Orthorhombic Ir8AgPtCu2 from first principles

This crystal was modelled from Co4AgCu (Amm2; itself made from Co by substitution) by replacing Co by Ir, then replacing 50% of the Ag by Pt in an ordered pattern.

Structure relaxed by r2SCAN in a DFT program. Relaxed separately: the hybrid HSE06, PBEsol and the machine-learned potential PET-OMat-S.

Computing times, on virtual CPUs of a shared AMD EPYC server
Method | k-points | One run
r2SCAN | 7×7×7 | 4.2 min on 1 CPU
PBEsol | 7×7×7 | 3.5 min on 1 CPU
r2SCAN+SOC | 7×7×7 | 5.1 min on 12 CPUs
HSE06 | 7×7×7 | 5.2 min on 16 CPUs
PET-OMat-S | n/a | under 1 s on 1 CPU
One run is the wall time to compute the 12-atom cell from scratch, at fixed geometry with those k-points, plus any analysis of its bands, orbitals and charges, which differs between methods.

HSE06 tends to make a metal's bands too wide and its moments too large, so a GGA is often nearer to measurement. The density of states is a broadened average over interpolated bands, and can be 20% or more from the value at the Fermi level itself.

Property | r2SCAN | HSE06 | PBEsol | PET-OMat-S
Formation energy (eV/atom) | 0.249 | 0.286 | 0.250 | 0.221
Volume per atom (Å³) | 14.17 | 14.03 | 13.98 | 14.50
Bulk modulus (GPa) | n/a | n/a | 305 | 258
Density of states within 0.4 eV of E_F (states/eV per atom) | 1.16 | 0.80 | 1.21 | n/a
Shear modulus (GPa) | n/a | n/a | 102 | 94
Debye temperature from elasticity (K) | n/a | n/a | 318 | 307

It has no band gap in r2SCAN, and the states at the Fermi level are mainly Ir d. It has none in HSE06 either.

At 0 K, PBEsol finds no imaginary vibration at the zone centre. In r2SCAN it is unstable against its elements.

data_Ir8AgPtCu2
_symmetry_space_group_name_H-M 'Imm2'
_symmetry_Int_Tables_number 44
_cell_length_a 8.076
_cell_length_b 8.952
_cell_length_c 4.705
_cell_angle_alpha 90
_cell_angle_beta 90
_cell_angle_gamma 90
loop_
_atom_site_label
_atom_site_fract_x
_atom_site_fract_y
_atom_site_fract_z
Ir1 0.1716 0.2527 0.4952
Ir2 0.1657 0 0.1695
Ir3 0.3361 0 0.6654
Cu1 0 0.2491 0.0036
Pt1 0.5 0 0.1677
Ag1 0 0 0.6743